Relaxed structures: BaSrNb2O6

Biaxial strain was applied to BaSrNb2O6 in the (001) plane. Positive strain is tensile. The atoms and the rest of the lattice relaxed, so that the only stress is the imposed one.

BaSrNb2O6 (P4/mmm), -0.75% biaxial strain in the (001) plane, relaxed in PBEsol (VASP):
{"group": "P4/mmm", "cell": {"a": 4.02, "c": 8.139}, "sites": [["Ba", "1b", 0, 0, 0.5], ["Nb", "2h", 0.5, 0.5, 0.2461], ["O", "1c", 0.5, 0.5, 0], ["O", "1d", 0.5, 0.5, 0.5], ["O", "4i", 0, 0.5, 0.2429], ["Sr", "1a", 0, 0, 0]]}

BaSrNb2O6 (P4/mmm), -1.5% biaxial strain in the (001) plane, relaxed in PBEsol (VASP):
{"group": "P4/mmm", "cell": {"a": 3.99, "c": 8.18}, "sites": [["Ba", "1b", 0, 0, 0.5], ["Nb", "2h", 0.5, 0.5, 0.2459], ["O", "1c", 0.5, 0.5, 0], ["O", "1d", 0.5, 0.5, 0.5], ["O", "4i", 0, 0.5, 0.2429], ["Sr", "1a", 0, 0, 0]]}

BaSrNb2O6 (P4/mmm), -2.25% biaxial strain in the (001) plane, relaxed in PBEsol (VASP):
{"group": "P4/mmm", "cell": {"a": 3.959, "c": 8.22}, "sites": [["Ba", "1b", 0, 0, 0.5], ["Nb", "2h", 0.5, 0.5, 0.2458], ["O", "1c", 0.5, 0.5, 0], ["O", "1d", 0.5, 0.5, 0.5], ["O", "4i", 0, 0.5, 0.2429], ["Sr", "1a", 0, 0, 0]]}

BaSrNb2O6 (P4/mmm), -2.25% biaxial strain in the (001) plane, other dimensions held, relaxed in PBEsol (VASP):
{"group": "P4/mmm", "cell": {"a": 3.959, "c": 8.097}, "sites": [["Ba", "1b", 0, 0, 0.5], ["Nb", "2h", 0.5, 0.5, 0.2462], ["O", "1c", 0.5, 0.5, 0], ["O", "1d", 0.5, 0.5, 0.5], ["O", "4i", 0, 0.5, 0.2428], ["Sr", "1a", 0, 0, 0]]}
